Relaxed structures: Ba2SrZn

In Ba2SrZn, every Zn atom was replaced by Mg or Ag. Each began in the structure of Ba2SrZn, and the atoms and the lattice relaxed within its symmetry.

Ba2SrZn (P4/mmm), relaxed in WC (GPAW):
{"group": "P4/mmm", "cell": {"a": 4.097, "c": 10.348}, "sites": [["Ba", "2g", 0, 0, 0.3191], ["Sr", "1c", 0.5, 0.5, 0], ["Zn", "1d", 0.5, 0.5, 0.5]]}

Ba2SrZn (P4/mmm), relaxed in rMS-RPBEl (VASP):
{"group": "P4/mmm", "cell": {"a": 4.231, "c": 10.861}, "sites": [["Ba", "2g", 0, 0, 0.322], ["Sr", "1c", 0.5, 0.5, 0], ["Zn", "1d", 0.5, 0.5, 0.5]]}

Ba2SrMg (P4/mmm), relaxed in WC (GPAW):
{"group": "P4/mmm", "cell": {"a": 4.326, "c": 10.233}, "sites": [["Ba", "2g", 0, 0, 0.2991], ["Mg", "1d", 0.5, 0.5, 0.5], ["Sr", "1c", 0.5, 0.5, 0]]}

Ba2SrMg (P4/mmm), relaxed in rMS-RPBEl (VASP):
{"group": "P4/mmm", "cell": {"a": 4.46, "c": 10.874}, "sites": [["Ba", "2g", 0, 0, 0.3044], ["Mg", "1d", 0.5, 0.5, 0.5], ["Sr", "1c", 0.5, 0.5, 0]]}

Ba2SrAg (P4/mmm), relaxed in PBEsol (our DFT code):
{"group": "P4/mmm", "cell": {"a": 4.073, "c": 10.433}, "sites": [["Ag", "1d", 0.5, 0.5, 0.5], ["Ba", "2g", 0, 0, 0.3192], ["Sr", "1c", 0.5, 0.5, 0]]}

Ba2SrAg (P4/mmm), relaxed in WC (GPAW):
{"group": "P4/mmm", "cell": {"a": 4.085, "c": 10.438}, "sites": [["Ag", "1d", 0.5, 0.5, 0.5], ["Ba", "2g", 0, 0, 0.3185], ["Sr", "1c", 0.5, 0.5, 0]]}

Ba2SrAg (P4/mmm), relaxed in rMS-RPBEl (VASP):
{"group": "P4/mmm", "cell": {"a": 4.226, "c": 10.947}, "sites": [["Ag", "1d", 0.5, 0.5, 0.5], ["Ba", "2g", 0, 0, 0.3214], ["Sr", "1c", 0.5, 0.5, 0]]}

Ba2SrMg (P4/mmm), held on the lattice of Ba2SrZn, relaxed in r2SCAN (our DFT code):
{"group": "P4/mmm", "cell": {"a": 4.186, "c": 10.74}, "sites": [["Ba", "2g", 0, 0, 0.3005], ["Mg", "1d", 0.5, 0.5, 0.5], ["Sr", "1c", 0.5, 0.5, 0]]}

Ba2SrMg (P4/mmm), held on the lattice of Ba2SrZn, relaxed in PBEsol (our DFT code):
{"group": "P4/mmm", "cell": {"a": 4.089, "c": 10.345}, "sites": [["Ba", "2g", 0, 0, 0.2944], ["Mg", "1d", 0.5, 0.5, 0.5], ["Sr", "1c", 0.5, 0.5, 0]]}

Ba2SrMg (P4/mmm), held on the lattice of Ba2SrZn, relaxed in WC (GPAW):
{"group": "P4/mmm", "cell": {"a": 4.097, "c": 10.347}, "sites": [["Ba", "2g", 0, 0, 0.2942], ["Mg", "1d", 0.5, 0.5, 0.5], ["Sr", "1c", 0.5, 0.5, 0]]}

Ba2SrMg (P4/mmm), held on the lattice of Ba2SrZn, relaxed in rMS-RPBEl (VASP):
{"group": "P4/mmm", "cell": {"a": 4.231, "c": 10.861}, "sites": [["Ba", "2g", 0, 0, 0.3014], ["Mg", "1d", 0.5, 0.5, 0.5], ["Sr", "1c", 0.5, 0.5, 0]]}
